In2Al2BAs5 (Cm)

The starting structure is that of GaAl4Sb5 (Imm2), with half of the Al replaced by In and Ga replaced by B and Sb replaced by As in one ordered arrangement.

Method
The geometry is from PBEsol (Quantum ESPRESSO, 50 Ry cutoff) under symmetry constraints. Single-point runs followed with the hybrid HSE06@PBE (GPAW). Values from the machine-learned potential PET-MAD-S 1.6+D3(BJ) follow a separate relaxation.

Computing times, on virtual CPUs of a shared server
Method | k-points | One run
PBEsol (Quantum ESPRESSO) | 7×5×7 | 3.5 min on 8 CPUs
HSE06@PBE (GPAW) | 4×3×4 | not given
PET-MAD-S 1.6+D3(BJ) | n/a | 1.3 s on 1 CPU
One run is the wall time to compute the 10-atom cell from scratch, at fixed geometry with those k-points, plus any analysis of its bands, orbitals and charges, which differs between methods.

Structure
The crystal is monoclinic (Cm). Its primitive cell in JSON:
{"lattice_angstrom": [[0.0, 3.9641, 0.0], [-1.5512, 0.0, 5.4785], [10.4252, -1.9821, -0.0168]], "species": ["B", "Al", "Al", "As", "As", "As", "As", "As", "In", "In"], "fractional": [[0.9995, 0.9812, 0.999], [0.4079, 0.4005, 0.8159], [0.1944, 0.2044, 0.3887], [0.4935, 0.1728, 0.987], [0.9189, 0.6676, 0.8377], [0.3, 0.0929, 0.5999], [0.6996, 0.4543, 0.3993], [0.0879, 0.8791, 0.1757], [0.8091, 0.8116, 0.6182], [0.5893, 0.5854, 0.1785]]}

Properties
Property | Method and value
Band gap (eV) | PBEsol gives 0.34, HSE06@PBE gives 1.05
Formation energy (eV/atom) | PBEsol gives −0.142, PET-MAD-S 1.6+D3(BJ) gives −0.285
Volume per atom (Å³) | PBEsol gives 22.63, PET-MAD-S 1.6+D3(BJ) gives 22.42
Bulk modulus (GPa) | PET-MAD-S 1.6+D3(BJ) gives 70

In PBEsol the gap is direct; the valence edge is mainly As p.

Stability
At 0 K, PET-MAD-S 1.6+D3(BJ) finds no imaginary vibration in a supercell of 80 atoms.